Relaxed structures: ZnBr2

In ZnBr2, one Zn atom in 8 was replaced by Cu, Ga or Bi. All runs used one cell of 24 atoms, in which the atoms and the lattice relaxed.

ZnBr2 (P42/nmc), relaxed in r2SCAN+D3(BJ):
{"group": "P4_2/nmc", "origin": 2, "cell": {"a": 3.844, "c": 11.498}, "sites": [["Br", "4d", 0.25, 0.25, 0.1224], ["Zn", "2a", 0.25, 0.75, 0.25]]}

ZnBr2 (P42/nmc), relaxed in rVV10:
{"group": "P4_2/nmc", "origin": 2, "cell": {"a": 3.891, "c": 11.374}, "sites": [["Br", "4d", 0.25, 0.25, 0.1176], ["Zn", "2a", 0.25, 0.75, 0.25]]}

ZnBr2 (P42/nmc), relaxed in r2SCAN+D4:
{"group": "P4_2/nmc", "origin": 2, "cell": {"a": 3.851, "c": 11.589}, "sites": [["Br", "4d", 0.25, 0.25, 0.1234], ["Zn", "2a", 0.25, 0.75, 0.25]]}

Cu substituting for Zn in ZnBr2 (P42/nmc), 1 in 8, spin-polarized, relaxed in r2SCAN+D3(BJ):
{"group": "I-4m2", "cell": {"a": 7.643, "c": 23.069}, "sites": [["Br", "8i", 0, 0.2462, 0.0644], ["Br", "8i", 0, 0.25, 0.3141], ["Br", "8i", 0, 0.25, 0.814], ["Br", "8i", 0, 0.2514, 0.5633], ["Cu", "2a", 0, 0, 0], ["Zn", "2b", 0, 0, 0.5], ["Zn", "4f", 0, 0.5, 0.0019], ["Zn", "8h", 0.25, 0.25, 0.25]]}

Cu substituting for Zn in ZnBr2 (P42/nmc), 1 in 8, spin-polarized, relaxed in rVV10:
{"group": "I-4m2", "cell": {"a": 7.728, "c": 22.884}, "sites": [["Br", "8i", 0, 0.2471, 0.0661], ["Br", "8i", 0, 0.2499, 0.3163], ["Br", "8i", 0, 0.2501, 0.8164], ["Br", "8i", 0, 0.2508, 0.5659], ["Cu", "2a", 0, 0, 0], ["Zn", "2b", 0, 0, 0.5], ["Zn", "4f", 0, 0.5, 0.0014], ["Zn", "8h", 0.25, 0.25, 0.75]]}

Cu substituting for Zn in ZnBr2 (P42/nmc), 1 in 8, spin-polarized, relaxed in r2SCAN+D4:
{"group": "I-4m2", "cell": {"a": 7.655, "c": 23.249}, "sites": [["Br", "8i", 0, 0.2462, 0.0639], ["Br", "8i", 0, 0.25, 0.3136], ["Br", "8i", 0, 0.25, 0.8135], ["Br", "8i", 0, 0.2515, 0.5628], ["Cu", "2a", 0, 0, 0], ["Zn", "2b", 0, 0, 0.5], ["Zn", "4f", 0, 0.5, 0.0019], ["Zn", "8h", 0.25, 0.25, 0.25]]}

Ga substituting for Zn in ZnBr2 (P42/nmc), 1 in 8, spin-polarized, relaxed in r2SCAN+D3(BJ):
{"group": "I-4m2", "cell": {"a": 7.746, "c": 23.125}, "sites": [["Br", "8i", 0, 0.248, 0.3125], ["Br", "8i", 0, 0.2515, 0.8133], ["Br", "8i", 0, 0.2539, 0.5612], ["Br", "8i", 0, 0.2599, 0.0699], ["Ga", "2a", 0, 0, 0], ["Zn", "2b", 0, 0, 0.5], ["Zn", "4f", 0, 0.5, 0.0038], ["Zn", "8h", 0.2493, 0.2507, 0.75]]}

Ga substituting for Zn in ZnBr2 (P42/nmc), 1 in 8, spin-polarized, relaxed in rVV10 (doubtful):
{"group": "I-4m2", "cell": {"a": 7.844, "c": 22.847}, "sites": [["Br", "8i", 0, 0.2474, 0.3148], ["Br", "8i", 0, 0.2513, 0.565], ["Br", "8i", 0, 0.2514, 0.8159], ["Br", "8i", 0, 0.2633, 0.0706], ["Ga", "2a", 0, 0, 0], ["Zn", "2b", 0, 0, 0.5], ["Zn", "4f", 0, 0.5, 0.001], ["Zn", "8h", 0.2491, 0.2509, 0.75]]}

Ga substituting for Zn in ZnBr2 (P42/nmc), 1 in 8, spin-polarized, relaxed in r2SCAN+D4:
{"group": "I-4m2", "cell": {"a": 7.758, "c": 23.297}, "sites": [["Br", "8i", 0, 0.2482, 0.3121], ["Br", "8i", 0, 0.2513, 0.8128], ["Br", "8i", 0, 0.254, 0.5607], ["Br", "8i", 0, 0.2599, 0.0695], ["Ga", "2a", 0, 0, 0], ["Zn", "2b", 0, 0, 0.5], ["Zn", "4f", 0, 0.5, 0.0039], ["Zn", "8h", 0.2494, 0.2506, 0.75]]}

Bi substituting for Zn in ZnBr2 (P42/nmc), 1 in 8, spin-polarized, relaxed in r2SCAN+D3(BJ):
24
Lattice="-0.0743 7.7268 -0.3054 -7.7535 0.0739 0.091 3.7149 3.392 11.7916" pbc="T T T"
Zn -2.017 5.747 -0.142
Zn -5.907 5.774 -0.076
Zn -5.859 1.944 0.012
Zn -1.968 1.907 -0.047
Br -3.939 5.807 1.329
Br -0.073 5.771 1.309
Br -3.892 2.001 1.419
Br -0.023 1.958 1.399
Br -5.711 8.041 3.841
Br -1.944 7.884 3.888
Br -2.11 3.827 4.409
Br -6.198 4.039 4.679
Zn -3.778 7.969 5.323
Bi 0.467 6.727 5.737
Zn -4.028 4.002 5.873
Zn -0.406 3.273 6.05
Br -3.884 6.123 7.003
Br -4.112 9.784 6.968
Br -0.344 9.044 7.125
Br -0.369 4.925 7.81
Br 1.718 7.181 10.21
Br -2.182 7.218 10.276
Br 1.746 3.278 10.411
Br -2.179 3.307 10.483

Bi substituting for Zn in ZnBr2 (P42/nmc), 1 in 8, spin-polarized, relaxed in rVV10:
24
Lattice="-0.0136 7.8227 -0.2702 -7.8675 0.0136 0.1021 3.7773 3.5089 11.5693" pbc="T T T"
Zn -1.991 5.814 -0.123
Zn -5.939 1.957 0.017
Zn -5.944 5.823 -0.035
Br -3.933 2.028 1.439
Br -0.017 2.009 1.431
Br -0.025 5.848 1.372
Br -3.939 5.857 1.39
Br -5.72 8.148 3.744
Br -1.903 7.941 3.828
Br -2.136 3.838 4.279
Br -6.266 4.048 4.557
Zn -3.775 8.01 5.278
Bi 0.553 6.831 5.634
Zn -4.072 3.977 5.795
Zn -0.4 3.333 5.96
Br -3.945 6.117 6.98
Br -4.102 9.835 6.97
Br -0.262 9.181 7.095
Br -0.386 5.052 7.718
Br 1.788 7.358 9.944
Br -2.182 7.381 10.029
Br 1.789 3.397 10.145
Br -2.223 3.408 10.237
Zn 1.796 5.445 11.508

Bi substituting for Zn in ZnBr2 (P42/nmc), 1 in 8, spin-polarized, relaxed in r2SCAN+D4:
24
Lattice="-0.0763 7.7393 -0.3088 -7.7666 0.0759 0.0918 3.7202 3.3955 11.8936" pbc="T T T"
Zn -5.915 5.781 -0.081
Zn -2.019 5.754 -0.144
Zn -5.866 1.941 0.014
Zn -1.971 1.903 -0.041
Br -3.946 5.815 1.325
Br -0.071 5.779 1.303
Br -3.899 1.995 1.423
Br -0.021 1.954 1.4
Br -1.951 7.899 3.926
Br -5.724 8.05 3.885
Br -2.118 3.835 4.463
Br -6.217 4.052 4.737
Zn -3.786 7.989 5.362
Bi 0.463 6.742 5.787
Zn -4.04 4.019 5.924
Zn -0.415 3.286 6.108
Br -3.892 6.144 7.047
Br -4.12 9.807 7.009
Br -0.347 9.063 7.171
Br -0.373 4.937 7.868
Br 1.719 7.184 10.318
Br -2.186 7.221 10.38
Br 1.749 3.279 10.515
Br -2.176 3.308 10.582
